Relaxed structures: BaMgAu2

Films of BaMgAu2 were cut with (10-10) or (11-20) faces. Each has the bulk's composition, and bare surfaces. Indices refer to the conventional cell of the ordered crystal (R-3m). The in-plane lattice was held at the bulk's, and all atoms relaxed.

BaMgAu2 (R-3m), relaxed in PBEsol:
{"group": "R-3m", "cell": {"a": 4.689, "c": 16.397}, "sites": [["Au", "6c", 0, 0, 0.2025], ["Ba", "3a", 0, 0, 0], ["Mg", "3b", 0, 0, 0.5]]}

The (10-10) surface of BaMgAu2 (R-3m), 8.1 Å film, relaxed in r2SCAN:
24
Lattice="16.7983 0 0 0 4.7158 0 0 0 19.7685" pbc="T T F"
Mg 14.068 2.358 6.445
Au 2.454 2.358 6.678
Ba 5.742 2.358 6.679
Au 9.009 2.358 6.823
Au 14.478 0 7.639
Ba 11.142 0 7.746
Mg 2.982 0 7.877
Au 7.678 0 8.052
Ba 16.791 2.358 8.961
Au 13.273 2.358 9.108
Au 3.592 2.358 9.317
Mg 8.427 2.358 9.426
Mg 13.971 0 10.343
Au 2.007 0 10.452
Au 9.125 0 10.66
Ba 5.607 0 10.808
Au 14.72 2.358 11.716
Mg 2.617 2.358 11.891
Ba 11.256 2.358 12.023
Au 7.919 2.358 12.129
Au 13.389 0 12.945
Au 3.146 0 13.09
Ba 16.656 0 13.09
Mg 8.33 0 13.323

The (10-10) surface of BaMgAu2 (R-3m), 8.1 Å film, relaxed in PBEsol:
24
Lattice="16.3968 0 0 0 4.6893 0 0 0 19.7685" pbc="T T F"
Mg 13.78 2.345 6.466
Au 2.338 2.345 6.675
Ba 5.58 2.345 6.694
Au 8.796 2.345 6.813
Au 14.16 0 7.683
Ba 10.886 0 7.783
Mg 2.876 0 7.865
Au 7.514 0 7.997
Ba 16.394 2.345 9.014
Au 12.964 2.345 9.127
Au 3.477 2.345 9.299
Mg 8.209 2.345 9.397
Mg 13.653 0 10.371
Au 1.988 0 10.469
Au 8.898 0 10.641
Ba 5.468 0 10.755
Au 14.348 2.345 11.772
Mg 2.59 2.345 11.904
Ba 10.976 2.345 11.986
Au 7.702 2.345 12.086
Au 13.066 0 12.955
Au 3.128 0 13.094
Ba 16.282 0 13.074
Mg 8.083 0 13.303

The (11-20) surface of BaMgAu2 (R-3m), 14.1 Å film, relaxed in r2SCAN:
24
Lattice="7.8103 -0.072 0 -2.062 5.875 0 0 0 24.7234" pbc="T T F"
Ba 2.874 2.901 6.438
Au 5.244 0.547 6.586
Mg -1.031 2.937 6.563
Au 0.505 5.256 6.586
Ba 0 0 8.762
Mg 3.905 -0.036 8.88
Au 5.318 2.405 8.868
Au 0.43 3.398 8.868
Au 5.3 0.519 11.185
Mg -1.031 2.937 11.185
Ba 2.874 2.901 11.202
Au 0.448 5.284 11.185
Ba 0 0 13.522
Mg 3.905 -0.036 13.538
Au 5.384 2.31 13.538
Au 0.364 3.493 13.538
Mg -1.031 2.937 15.843
Au 5.366 0.425 15.856
Au 0.382 5.378 15.856
Ba 2.874 2.901 15.961
Au 5.441 2.282 18.138
Au 0.308 3.521 18.138
Mg 3.905 -0.036 18.16
Ba 0 0 18.285

The (11-20) surface of BaMgAu2 (R-3m), 14.1 Å film, relaxed in PBEsol:
24
Lattice="7.6937 0.0004 0 -1.9776 5.7699 0 0 0 24.7234" pbc="T T F"
Ba 2.858 2.885 6.501
Au 5.169 0.575 6.605
Mg -0.989 2.885 6.563
Au 0.547 5.195 6.605
Ba 0 0 8.781
Mg 3.847 0 8.899
Au 5.271 2.41 8.879
Au 0.445 3.36 8.879
Au 5.228 0.556 11.194
Mg -0.989 2.885 11.19
Ba 2.858 2.885 11.207
Au 0.488 5.214 11.194
Ba 0 0 13.516
Mg 3.847 0 13.533
Au 5.323 2.33 13.53
Au 0.393 3.441 13.53
Au 5.28 0.475 15.845
Mg -0.989 2.885 15.824
Au 0.436 5.295 15.845
Ba 2.858 2.885 15.943
Au 5.383 2.311 18.118
Au 0.333 3.46 18.118
Ba 0 0 18.223
Mg 3.847 0 18.16
